Magnetic moments of Sr2Ca2Mn3F14 (P-62m)

The starting structure is that of Sr4Zn3F14 (P-62m), with Zn replaced by Mn, and the Sr on one of its sites replaced by Ca.

Method
VASP relaxed the atoms and the lattice in PBE+U, with PBE PAW potentials (F, Ca_pv, Mn_pv, Sr_sv), a 520 eV cutoff, Gaussian smearing of 0.05 eV, U = 3.9 eV on Mn d and 4×4×3 k-points along the computed cell's own vectors. r2SCAN was run once at that geometry, with no U, from the same starting spins. The spins are collinear and spin–orbit coupling is left out, so no moment has an orbital part. An atom's moment is the part within a sphere round it, so the atoms' moments needn't add up to the cell's. In a test, such moments on V to Ni lay typically 0.2 to 0.4 μB from measured ordered moments. In a test, a search of spin orders like the one below ended with antiparallel spins for three in four known antiferromagnets, and with parallel ones for seven in eight ferromagnets.

Computing times, on virtual CPUs of a shared server
Method | k-points | Work | Runs | Total CPU time
PBE+U (VASP) | 4×4×3 | 1 cell of 21 atoms, relaxed | 5 | 1.8 h
r2SCAN (VASP) | 4×4×3 | 1 cell of 21 atoms, fixed geometry | 1 | 56 min
A total includes any relaxation, mostly from another method's geometry, and further runs for band edges, spin states, other properties or references, whose cells and meshes can differ.

The PBE+U formation energy is against the pure elements, each relaxed by the same method but with no U on Mn. It includes the fitted corrections of Wang et al. (2021) that the Materials Project uses: −0.462 eV for each F and −1.668 eV for each Mn. In a test on known compounds, such values lay typically 0.05 eV per atom from measured enthalpies, and over 0.18 in one case of ten. It doesn't show whether the crystal is stable against other compounds.

Structure
The crystal is hexagonal (P-62m). Its 21-atom cell in fractional coordinates:
a, b, c = 6.743, 6.743, 7.359 Å; α, β, γ = 90°, 90°, 120°
F 0.2279 0 0
F 0 0.6238 0.7176
F 0.3762 0.3762 0.7176
F 0.6667 0.3333 0
F 0.3333 0.6667 0
F 0.6238 0 0.7176
F 0.7721 0.7721 0
F 0.7495 0.7495 0.5
F 0 0.2505 0.5
F 0.2505 0 0.5
F 0.6238 0 0.2824
F 0 0.6238 0.2824
F 0.3762 0.3762 0.2824
F 0 0.2279 0
Ca 0 0 0.2783
Ca 0 0 0.7217
Mn 0.602 0 0
Mn 0.398 0.398 0
Mn 0 0.602 0
Sr 0.3333 0.6667 0.5
Sr 0.6667 0.3333 0.5

Spin moments in μB, in the same order of atoms:
PBE+U: 0.01 −0.02 0.02 0.02 0.02 0.02 0.01 0.00 0.00 0.00 0.02 −0.02 0.02 0.02 0.00 0.00 4.67 4.67 −4.66 0.00 0.00
r2SCAN: 0.01 −0.03 0.03 0.03 0.03 0.03 0.01 0.00 0.00 0.00 0.03 −0.03 0.03 0.03 0.00 0.00 4.61 4.61 −4.60 0.00 0.00

Results
Net spin moment of the 21-atom cell: PBE+U gives 5.00 μB, r2SCAN gives 5.00 μB
Formation energy: PBE+U gives −3.657 eV/atom
Volume: PBE+U gives 13.80 Å³ per atom

In PBE+U the state given has antiparallel spins that don't cancel, and a gap at the computed k-points. Its spins started with sizes of 5 μB on Mn. The crystal was first relaxed from a start with parallel spins, and one other pattern of signs was then tried at that geometry. That lay 10 meV per atom of Mn below the first state, so it was relaxed in its turn and is the one given. The first had parallel spins, with a net moment of 15.00 μB for this cell. An order that wasn't tried may lie lower. The relaxation kept the symmetry of the atoms and their starting spins. Any distortions of under 0.02 Å were then averaged out.